Computed properties of Ti2S2SeTe (Cm)

This crystal was modelled from Sn2S2SeTe (Cm; itself made from SnSSe by substitution) by replacing Sn by Ti.

How was it computed?
The geometry is from r2SCAN+rVV10 (VASP, 500 eV cutoff) under symmetry constraints. Values from rev-vdW-DF2 (VASP) follow a separate relaxation.

Computing times, on virtual CPUs of a shared Intel Xeon server
Method | k-points | One run
r2SCAN+rVV10 (VASP) | 10×6×10 | 3.8 min on 8 CPUs
rev-vdW-DF2 (VASP) | 10×6×10 | 3.6 min on 4 CPUs
HSE06 (VASP) | 5×4×5 | 9.7 min on 16 CPUs
One run is the wall time to compute the 6-atom cell from scratch, at fixed geometry with those k-points, plus any analysis of its bands, orbitals and charges, which differs between methods.

The formation energy's elemental references include the S8 molecule. The density of states is a broadened average over interpolated bands, and can be 20% or more from the value at the Fermi level itself.

Where are the atoms?
The crystal is monoclinic (Cm). Its primitive cell in POSCAR format:
Ti2S2SeTe
1.0
0 3.5131 0
-2.7651 0 5.462
4.1321 -1.7565 5.5835
S Se Ti Te
2 1 2 1
Direct
0.3825 0.2878 0.7649
0.886 0.7799 0.7721
0.117 0.8804 0.234
0.4884 0.8515 0.9767
0.9874 0.34 0.9747
0.6388 0.3604 0.2776

What does the calculation predict?
Property | Method and value
Formation energy (eV/atom) | r2SCAN+rVV10 gives −1.337, rev-vdW-DF2 gives −1.218
Volume per atom (Å³) | r2SCAN+rVV10 gives 22.25, rev-vdW-DF2 gives 21.66
Density of states at E_F (states/eV per atom) | r2SCAN+rVV10 gives 0.28, rev-vdW-DF2 gives 0.35

It has no band gap in r2SCAN+rVV10, and the states at the Fermi level are mainly Ti d.